Relaxed structures: AgGaS2

Biaxial strain was applied to AgGaS2 in the (001) plane. Positive strain is tensile. The atoms and the rest of the lattice relaxed, so that the only stress is the imposed one.

AgGaS2 (I-42d), -1% biaxial strain in the (001) plane, relaxed in LDA (GPAW):
{"group": "I-42d", "cell": {"a": 5.534, "c": 10.657}, "sites": [["Ag", "4a", 0, 0, 0], ["Ga", "4b", 0, 0, 0.5], ["S", "8d", 0.2236, 0.75, 0.625]]}

AgGaS2 (I-42d), +1% biaxial strain in the (001) plane, relaxed in LDA (GPAW):
{"group": "I-42d", "cell": {"a": 5.646, "c": 10.344}, "sites": [["Ag", "4a", 0, 0, 0], ["Ga", "4b", 0, 0, 0.5], ["S", "8d", 0.2225, 0.75, 0.625]]}

AgGaS2 (I-42d), +2% biaxial strain in the (001) plane, relaxed in LDA (GPAW):
{"group": "I-42d", "cell": {"a": 5.702, "c": 10.185}, "sites": [["Ag", "4a", 0, 0, 0], ["Ga", "4b", 0, 0, 0.5], ["S", "8d", 0.2219, 0.75, 0.625]]}

AgGaS2 (I-42d), +2% biaxial strain in the (001) plane, other dimensions held, relaxed in LDA (GPAW):
{"group": "I-42d", "cell": {"a": 5.702, "c": 10.502}, "sites": [["Ag", "4a", 0, 0, 0], ["Ga", "4b", 0, 0, 0.5], ["S", "8d", 0.2212, 0.75, 0.625]]}
